Relaxed structures: Sc6In2N

Films of Sc6In2N with (111) faces were cut to different thicknesses. Each has the bulk's composition, and bare surfaces. Indices refer to the conventional cell of the ordered crystal (Fm-3m). The in-plane lattice was held at the bulk's, and all atoms relaxed.

The (111) surface of Sc6In2N (Fm-3m), 5.1 Å film, relaxed in r2SCAN:
9
Lattice="6.3652 0 0 -3.1826 5.5124 0 0 0 15.5706" pbc="T T F"
Sc 3.183 0.075 6.461
Sc 1.657 2.719 6.461
Sc 4.709 2.719 6.461
In 0 0 6.589
N 3.183 1.837 7.785
In 0 3.675 8.982
Sc 1.657 0.956 9.109
Sc 4.709 0.956 9.109
Sc 3.183 3.6 9.109

The (111) surface of Sc6In2N (Fm-3m), 5.1 Å film, relaxed in PBEsol:
9
Lattice="6.2967 0 0 -3.1483 5.4531 0 0 0 15.5706" pbc="T T F"
Sc 3.148 0.076 6.477
Sc 1.64 2.688 6.477
Sc 4.656 2.688 6.477
In 0 0 6.604
N 3.148 1.818 7.785
In 0 3.635 8.967
Sc 1.64 0.947 9.093
Sc 4.656 0.947 9.093
Sc 3.148 3.559 9.093

The (111) surface of Sc6In2N (Fm-3m), 10.3 Å film, relaxed in r2SCAN:
18
Lattice="6.3652 0 0 -3.1826 5.5124 0 0 0 20.7119" pbc="T T F"
Sc 3.183 0.066 6.426
Sc 1.648 2.723 6.426
Sc 4.717 2.723 6.426
In 0 0 6.499
N 3.183 1.837 7.783
Sc 1.633 0.943 9.021
Sc 4.732 0.943 9.021
Sc 3.183 3.627 9.021
In 0 3.675 9.024
In 3.183 1.837 11.688
Sc 0 1.886 11.691
Sc -1.55 4.57 11.691
Sc 1.55 4.57 11.691
N 0 3.675 12.929
In 0 0 14.213
Sc -1.534 2.789 14.286
Sc 1.534 2.789 14.286
Sc 0 5.447 14.286

The (111) surface of Sc6In2N (Fm-3m), 10.3 Å film, relaxed in PBEsol:
18
Lattice="6.2967 0 0 -3.1483 5.4531 0 0 0 20.7119" pbc="T T F"
In 0 0 6.535
Sc 3.148 0.065 6.485
Sc 1.631 2.694 6.485
Sc 4.666 2.694 6.485
N 3.148 1.818 7.805
Sc 1.615 0.932 9.042
Sc 4.682 0.932 9.042
In 0 3.635 9.036
Sc 3.148 3.588 9.042
In 3.148 1.818 11.676
Sc 0 1.865 11.67
Sc -1.533 4.521 11.67
Sc 1.533 4.521 11.67
N 0 3.635 12.907
In 0 0 14.177
Sc -1.518 2.759 14.226
Sc 1.518 2.759 14.226
Sc 0 5.388 14.226

The (111) surface of Sc6In2N (Fm-3m), 15.4 Å film, relaxed in r2SCAN:
27
Lattice="6.3652 0 0 -3.1826 5.5124 0 0 0 25.8531" pbc="T T F"
Sc 3.183 0.065 6.402
Sc 1.648 2.724 6.402
Sc 4.717 2.724 6.402
In 0 0 6.476
N 3.183 1.837 7.755
Sc 1.632 0.942 8.998
Sc 4.733 0.942 8.998
Sc 3.183 3.628 8.998
In 0 3.675 8.994
In 3.183 1.837 11.622
Sc 0 1.884 11.663
Sc -1.551 4.571 11.663
Sc 1.551 4.571 11.663
N 0 3.675 12.927
In 0 0 14.231
Sc -1.551 2.779 14.19
Sc 1.551 2.779 14.19
Sc 0 5.466 14.19
Sc 1.55 0.895 16.855
Sc 4.815 0.895 16.855
In 0 3.675 16.859
Sc 3.183 3.722 16.855
N 0 0 18.098
In 3.183 1.837 19.378
Sc 0 1.772 19.451
Sc -1.648 4.626 19.451
Sc 1.648 4.626 19.451

The (111) surface of Sc6In2N (Fm-3m), 15.4 Å film, relaxed in PBEsol:
27
Lattice="6.2967 0 0 -3.1483 5.4531 0 0 0 25.8531" pbc="T T F"
In 0 0 6.538
Sc 3.148 0.064 6.49
Sc 1.63 2.695 6.49
Sc 4.667 2.695 6.49
N 3.148 1.818 7.805
Sc 1.614 0.932 9.047
Sc 4.682 0.932 9.047
In 0 3.635 9.036
Sc 3.148 3.589 9.047
In 3.148 1.818 11.638
Sc 0 1.863 11.676
Sc -1.535 4.522 11.676
Sc 1.535 4.522 11.676
N 0 3.635 12.927
In 0 0 14.215
Sc -1.535 2.749 14.177
Sc 1.535 2.749 14.177
Sc 0 5.408 14.177
Sc 1.534 0.886 16.806
Sc 4.763 0.886 16.806
In 0 3.635 16.818
Sc 3.148 3.682 16.806
N 0 0 18.048
In 3.148 1.818 19.315
Sc 0 1.754 19.363
Sc -1.63 4.576 19.363
Sc 1.63 4.576 19.363

The (111) surface of Sc6In2N (Fm-3m), 20.6 Å film, relaxed in r2SCAN:
36
Lattice="6.3652 0 0 -3.1826 5.5124 0 0 0 30.9944" pbc="T T F"
In 0 0 6.449
Sc 3.183 0.065 6.375
Sc 1.648 2.724 6.375
Sc 4.717 2.724 6.375
N 3.183 1.837 7.728
Sc 1.633 0.943 8.971
Sc 4.732 0.943 8.971
Sc 3.183 3.627 8.971
In 0 3.675 8.967
In 3.183 1.837 11.597
Sc 0 1.884 11.637
Sc -1.551 4.571 11.637
Sc 1.551 4.571 11.637
N 0 3.675 12.898
In 0 0 14.201
Sc -1.552 2.779 14.166
Sc 1.552 2.779 14.166
Sc 0 5.467 14.166
Sc 1.552 0.896 16.829
Sc 4.813 0.896 16.829
In 0 3.675 16.793
Sc 3.183 3.72 16.829
N 0 0 18.097
Sc 0 1.791 19.357
In 3.183 1.837 19.398
Sc -1.631 4.617 19.357
Sc 1.631 4.617 19.357
In 0 0 22.028
Sc 3.183 0.048 22.023
Sc 1.633 2.732 22.023
Sc 4.732 2.732 22.023
N 3.183 1.837 23.266
In 0 3.675 24.546
Sc 1.648 0.951 24.62
Sc 4.717 0.951 24.62
Sc 3.183 3.61 24.62

The (111) surface of Sc6In2N (Fm-3m), 20.6 Å film, relaxed in PBEsol:
36
Lattice="6.2967 0 0 -3.1483 5.4531 0 0 0 30.9944" pbc="T T F"
In 0 0 6.538
Sc 3.148 0.064 6.491
Sc 1.63 2.694 6.491
Sc 4.667 2.694 6.491
N 3.148 1.818 7.806
Sc 1.615 0.932 9.047
Sc 4.682 0.932 9.047
In 0 3.635 9.035
Sc 3.148 3.589 9.047
In 3.148 1.818 11.64
Sc 0 1.862 11.677
Sc -1.535 4.522 11.677
Sc 1.535 4.522 11.677
N 0 3.635 12.927
In 0 0 14.214
Sc -1.536 2.749 14.181
Sc 1.536 2.749 14.181
Sc 0 5.409 14.181
Sc 1.536 0.887 16.814
Sc 4.761 0.887 16.814
In 0 3.635 16.78
Sc 3.148 3.68 16.814
N 0 0 18.068
Sc 0 1.773 19.317
Sc -1.613 4.567 19.317
Sc 1.613 4.567 19.317
In 3.148 1.818 19.355
Sc 3.148 0.047 21.948
Sc 1.615 2.703 21.948
Sc 4.682 2.703 21.948
In 0 0 21.959
N 3.148 1.818 23.189
Sc 1.63 0.941 24.504
Sc 4.667 0.941 24.504
In 0 3.635 24.457
Sc 3.148 3.571 24.504
